Cubic Sc2PdIn from first principles

This crystal was derived from Li2PdAl (F-43m) by replacing Al by In, then replacing Li by Sc.

Structure relaxed by PBE in the program GPAW. Relaxed separately: the machine-learned potential PET-MAD-S 1.6 and PBEsol (VASP).

Computing times, on virtual CPUs of a shared server
Method | k-points | One run
PBE (GPAW) | 10×10×10 | 3.2 min on 2 CPUs
PBEsol (VASP) | 10×10×10 | not given
PET-MAD-S 1.6 | n/a | under 1 s on 1 CPU
One run is the wall time to compute the 4-atom cell from scratch, at fixed geometry with those k-points, plus any analysis of its bands, orbitals and charges, which differs between methods.

A machine-learned potential finds that this structure, once disturbed, distorts and gains at least 124 meV per atom. The density of states is a broadened average over interpolated bands, and can be 20% or more from the value at the Fermi level itself. The Fermi velocity is from interpolated bands, which at times puts it 10 to 20% too low.

The crystal is cubic (F-43m). Its primitive cell in JSON:
{"lattice_angstrom": [[0.0, 4.1612, 2.4025], [0.0, 0.0, 4.805], [3.9233, 1.3871, 2.4025]], "species": ["Sc", "Sc", "In", "Pd"], "fractional": [[0.75, 0.75, 0.75], [0.5, 0.5, 0.5], [0.0, 0.0, 0.0], [0.25, 0.25, 0.25]]}

Formation energy (eV/atom): PBE gives −0.449, PET-MAD-S 1.6 gives −0.506, PBEsol gives −0.484
Volume per atom (Å³): PBE gives 19.61, PET-MAD-S 1.6 gives 18.99, PBEsol gives 18.75
Bulk modulus (GPa): PET-MAD-S 1.6 gives 89
Density of states at E_F (states/eV per atom): PBE gives 2.40, PBEsol gives 2.32
Mean Fermi velocity (10⁵ m/s): PBE gives 0.9, PBEsol gives 0.9

It has no band gap in PBE, and the states at the Fermi level are mainly Sc d.

At 0 K, PET-MAD-S 1.6 finds it unstable, with imaginary vibration in a supercell of 32 atoms (down to 47i cm⁻¹).